Relaxed structures: GaAlBN3

In GaAlBN3, every N atom was replaced by P, As or Sb. Each began in the structure of GaAlBN3, and the atoms and the lattice relaxed within its symmetry.

GaAlBP3 (P3m1), relaxed in PBE (VASP):
{"group": "P3m1", "cell": {"a": 3.652, "c": 18.423}, "sites": [["Al", "1a", 0, 0, 0.9957], ["Al", "1b", "1/3", "2/3", 0.1743], ["B", "1a", 0, 0, 0.3381], ["B", "1b", "1/3", "2/3", 0.8364], ["Ga", "1a", 0, 0, 0.6738], ["Ga", "1b", "1/3", "2/3", 0.4963], ["P", "1a", 0, 0, 0.1237], ["P", "1a", 0, 0, 0.4459], ["P", "1a", 0, 0, 0.8029], ["P", "1b", "1/3", "2/3", 0.3042], ["P", "1b", "1/3", "2/3", 0.624], ["P", "1b", "1/3", "2/3", 0.9446]]}

GaAlBSb3 (P3m1), relaxed in PBE (VASP):
{"group": "P3m1", "cell": {"a": 4.159, "c": 20.894}, "sites": [["Al", "1a", 0, 0, 0.9961], ["Al", "1b", "1/3", "2/3", 0.174], ["B", "1a", 0, 0, 0.3368], ["B", "1b", "1/3", "2/3", 0.8345], ["Ga", "1a", 0, 0, 0.6735], ["Ga", "1b", "1/3", "2/3", 0.4971], ["Sb", "1a", 0, 0, 0.1242], ["Sb", "1a", 0, 0, 0.4479], ["Sb", "1a", 0, 0, 0.8018], ["Sb", "1b", "1/3", "2/3", 0.3036], ["Sb", "1b", "1/3", "2/3", 0.6244], ["Sb", "1b", "1/3", "2/3", 0.946]]}
